Relaxed structures: Ni5Ga3

A uniaxial stress strained Ni5Ga3 along [100]. Positive strain is tensile. The atoms and the rest of the lattice relaxed, so that the only stress is the imposed one.

Ni5Ga3 (Cmmm), relaxed in PBE (Quantum ESPRESSO):
{"group": "Cmmm", "cell": {"a": 6.777, "b": 7.551, "c": 3.751}, "sites": [["Ga", "2a", 0, 0, 0], ["Ga", "4j", 0, 0.2821, 0.5], ["Ni", "2b", 0, 0.5, 0], ["Ni", "4e", 0.25, 0.25, 0], ["Ni", "4h", 0.2244, 0, 0.5]]}

Ni5Ga3 (Cmmm), +1% uniaxial strain along [100], relaxed in PBE (Quantum ESPRESSO):
{"group": "Cmmm", "cell": {"a": 6.845, "b": 7.522, "c": 3.735}, "sites": [["Ga", "2a", 0, 0, 0], ["Ga", "4j", 0, 0.2818, 0.5], ["Ni", "2b", 0, 0.5, 0], ["Ni", "4e", 0.25, 0.25, 0], ["Ni", "4h", 0.2254, 0, 0.5]]}

Ni5Ga3 (Cmmm), +2% uniaxial strain along [100], relaxed in PBE (Quantum ESPRESSO):
{"group": "Cmmm", "cell": {"a": 6.913, "b": 7.495, "c": 3.719}, "sites": [["Ga", "2a", 0, 0, 0], ["Ga", "4j", 0, 0.2815, 0.5], ["Ni", "2b", 0, 0.5, 0], ["Ni", "4e", 0.25, 0.25, 0], ["Ni", "4h", 0.2263, 0, 0.5]]}

Ni5Ga3 (Cmmm), +3% uniaxial strain along [100], relaxed in PBE (Quantum ESPRESSO):
{"group": "Cmmm", "cell": {"a": 6.98, "b": 7.468, "c": 3.705}, "sites": [["Ga", "2a", 0, 0, 0], ["Ga", "4j", 0, 0.2811, 0.5], ["Ni", "2b", 0, 0.5, 0], ["Ni", "4e", 0.25, 0.25, 0], ["Ni", "4h", 0.2272, 0, 0.5]]}

Ni5Ga3 (Cmmm), +3% uniaxial strain along [100], other dimensions held, relaxed in PBE (Quantum ESPRESSO):
{"group": "Cmmm", "cell": {"a": 6.98, "b": 7.551, "c": 3.751}, "sites": [["Ga", "2a", 0, 0, 0], ["Ga", "4j", 0, 0.2826, 0.5], ["Ni", "2b", 0, 0.5, 0], ["Ni", "4e", 0.25, 0.25, 0], ["Ni", "4h", 0.2257, 0, 0.5]]}
